Relaxed structures: Ta2IrAl3

In Ta2IrAl3, a fraction x of the Ta atoms was replaced by Nb. Every composition used one cell of 12 atoms with 4 of these sites, and the atoms and the lattice relaxed.

Ta2IrAl3 (P63/mmc), relaxed in BEEF-vdW (VASP):
{"group": "P6_3/mmc", "cell": {"a": 5.157, "c": 8.085}, "sites": [["Al", "6h", 0.1701, 0.3402, 0.75], ["Ir", "2a", 0, 0, 0], ["Ta", "4f", "1/3", "2/3", 0.0713]]}

Ta3NbIr2Al6 (P3m1), relaxed in PBEsol (VASP):
{"group": "P3m1", "cell": {"a": 5.126, "c": 7.998}, "sites": [["Al", "3d", 0.1698, 0.3395, 0.7501], ["Al", "3d", 0.3396, 0.1698, 0.2496], ["Ir", "1a", 0, 0, 0.5], ["Ir", "1a", 0, 0, 0.9996], ["Nb", "1b", "1/3", "2/3", 0.073], ["Ta", "1b", "1/3", "2/3", 0.4282], ["Ta", "1c", "2/3", "1/3", 0.5717], ["Ta", "1c", "2/3", "1/3", 0.9284]]}

Ta3NbIr2Al6 (P3m1), relaxed in BEEF-vdW (VASP):
{"group": "P3m1", "cell": {"a": 5.166, "c": 8.076}, "sites": [["Al", "3d", 0.17, 0.34, 0.7501], ["Al", "3d", 0.3401, 0.17, 0.2496], ["Ir", "1a", 0, 0, 0.5], ["Ir", "1a", 0, 0, 0.9995], ["Nb", "1b", "1/3", "2/3", 0.0727], ["Ta", "1b", "1/3", "2/3", 0.4286], ["Ta", "1c", "2/3", "1/3", 0.5714], ["Ta", "1c", "2/3", "1/3", 0.9288]]}

TaNbIrAl3 (P63mc), relaxed in PBEsol (VASP):
{"group": "P6_3mc", "cell": {"a": 5.137, "c": 7.98}, "sites": [["Al", "6c", 0.1697, 0.3394, 0.7497], ["Ir", "2a", 0, 0, 0.4996], ["Nb", "2b", "1/3", "2/3", 0.0731], ["Ta", "2b", "1/3", "2/3", 0.4281]]}

TaNbIrAl3 (P63mc), relaxed in BEEF-vdW (VASP):
{"group": "P6_3mc", "cell": {"a": 5.177, "c": 8.063}, "sites": [["Al", "6c", 0.1699, 0.3399, 0.7497], ["Ir", "2a", 0, 0, 0.4995], ["Nb", "2b", "1/3", "2/3", 0.0729], ["Ta", "2b", "1/3", "2/3", 0.4285]]}

TaNb3Ir2Al6 (P3m1), relaxed in PBEsol (VASP):
{"group": "P3m1", "cell": {"a": 5.149, "c": 7.959}, "sites": [["Al", "3d", 0.1697, 0.3393, 0.7499], ["Al", "3d", 0.3392, 0.1696, 0.2504], ["Ir", "1a", 0, 0, 0.0003], ["Ir", "1a", 0, 0, 0.5001], ["Nb", "1b", "1/3", "2/3", 0.4269], ["Nb", "1c", "2/3", "1/3", 0.5734], ["Nb", "1c", "2/3", "1/3", 0.9265], ["Ta", "1b", "1/3", "2/3", 0.0719]]}

TaNb3Ir2Al6 (P3m1), relaxed in BEEF-vdW (VASP):
{"group": "P3m1", "cell": {"a": 5.19, "c": 8.042}, "sites": [["Al", "3d", 0.1699, 0.3398, 0.75], ["Al", "3d", 0.3396, 0.1698, 0.2504], ["Ir", "1a", 0, 0, 0.0004], ["Ir", "1a", 0, 0, 0.5001], ["Nb", "1b", "1/3", "2/3", 0.4273], ["Nb", "1c", "2/3", "1/3", 0.5731], ["Nb", "1c", "2/3", "1/3", 0.9268], ["Ta", "1b", "1/3", "2/3", 0.0715]]}

Nb2IrAl3 (P63/mmc), relaxed in BEEF-vdW (VASP):
{"group": "P6_3/mmc", "cell": {"a": 5.203, "c": 8.021}, "sites": [["Al", "6h", 0.1698, 0.3396, 0.75], ["Ir", "2a", 0, 0, 0], ["Nb", "4f", "1/3", "2/3", 0.0732]]}
